Orthorhombic BaPt2Si from first principles

This crystal was built from BaNi2Si (Pmmn) by replacing Ni by Co, then replacing Co by Pt.

Structure relaxed by r2SCAN in the program VASP. Relaxed separately: PBEsol (VASP), the machine-learned potential MACE-MPA-0 and optPBE-vdW (VASP).

Computing times, on virtual CPUs of a shared Intel Xeon server
Method | k-points | One run
r2SCAN (VASP) | 10×6×7 | 3.2 min on 16 CPUs
PBEsol (VASP) | 10×6×7 | 2.6 min on 4 CPUs
optPBE-vdW (VASP) | 10×6×7 | 1.8 min on 8 CPUs
MACE-MPA-0 | n/a | under 1 s on 1 CPU
One run is the wall time to compute the 8-atom cell from scratch, at fixed geometry with those k-points, plus any analysis of its bands, orbitals and charges, which differs between methods.

optPBE-vdW is a nonlocal van der Waals functional whose exchange was fitted to molecular dimers. The density of states is a broadened average over interpolated bands, and can be 20% or more from the value at the Fermi level itself.

The crystal is orthorhombic (Pmmn). Its primitive cell in JSON:
{"lattice_angstrom": [[4.2572, 0.0, 0.0], [0.0, 6.8806, 0.0], [0.0, 0.0, 6.2793]], "species": ["Si", "Si", "Pt", "Pt", "Pt", "Pt", "Ba", "Ba"], "fractional": [[0.5, 0.0, 0.4061], [0.0, 0.5, 0.5939], [0.5, 0.3058, 0.6203], [0.0, 0.1942, 0.3797], [0.5, 0.6942, 0.6203], [0.0, 0.8058, 0.3797], [0.5, 0.5, 0.1236], [0.0, 0.0, 0.8764]]}

Property | r2SCAN | PBEsol | MACE-MPA-0 | optPBE-vdW
Formation energy (eV/atom) | −0.915 | −0.835 | −0.825 | −0.820
Volume per atom (Å³) | 22.99 | 22.38 | 23.32 | 23.46
Bulk modulus (GPa) | n/a | n/a | 81 | n/a
Density of states at E_F (states/eV per atom) | 0.35 | 0.36 | n/a | 0.39

It has no band gap in r2SCAN.

At 0 K, MACE-MPA-0 finds no imaginary vibration in a supercell of 64 atoms.